Sc3Zn2Si4 (C2/m)

This crystal was built from Sc3Cu2Si4 (C2/m) by replacing Cu by Zn.

VASP relaxed the cell in r2SCAN, with PBE PAW potentials (Si, Sc_sv, Zn), a 500 eV cutoff, Gaussian smearing of 0.1 eV. A copy was also relaxed with PBEsol (GPAW) and the machine-learned potential SevenNet-l3i5.

Computing times, on virtual CPUs of a shared Intel Xeon server
Method | k-points | One run
r2SCAN (VASP) | 9×9×5 | not given
PBEsol (GPAW) | 9×9×5 | 6.8 min on 8 CPUs
SevenNet-l3i5 | n/a | 1.4 s on 1 CPU
One run is the wall time to compute the 9-atom cell from scratch, at fixed geometry with those k-points, plus any analysis of its bands, orbitals and charges, which differs between methods.

The density of states is a broadened average over interpolated bands, and can be 20% or more from the value at the Fermi level itself.

Method | Formation energy (eV/atom) | Volume per atom (Å³) | Bulk modulus (GPa) | Density of states at E_F (states/eV per atom)
r2SCAN | −0.542 | 16.75 | n/a | 0.42
PBEsol | −0.584 | 16.33 | n/a | 0.45
SevenNet-l3i5 | −0.513 | 17.04 | 88 | n/a

It has no band gap in r2SCAN, and the states at the Fermi level are mainly Sc d.

At 0 K, SevenNet-l3i5 finds no imaginary vibration in a supercell of 72 atoms.

The crystal is monoclinic (C2/m). Its primitive cell in JSON:
{"lattice_angstrom": [[5.1472, -1.9621, -0.0813], [5.1472, 1.9621, -0.0813], [-2.6881, 0.0, 7.5075]], "species": ["Si", "Si", "Si", "Si", "Sc", "Sc", "Sc", "Zn", "Zn"], "fractional": [[0.0779, 0.0779, 0.4127], [0.9221, 0.9221, 0.5873], [0.2824, 0.2824, 0.9415], [0.7176, 0.7176, 0.0585], [0.0, 0.0, 0.0], [0.3773, 0.3773, 0.3046], [0.6227, 0.6227, 0.6954], [0.325, 0.325, 0.6666], [0.675, 0.675, 0.3334]]}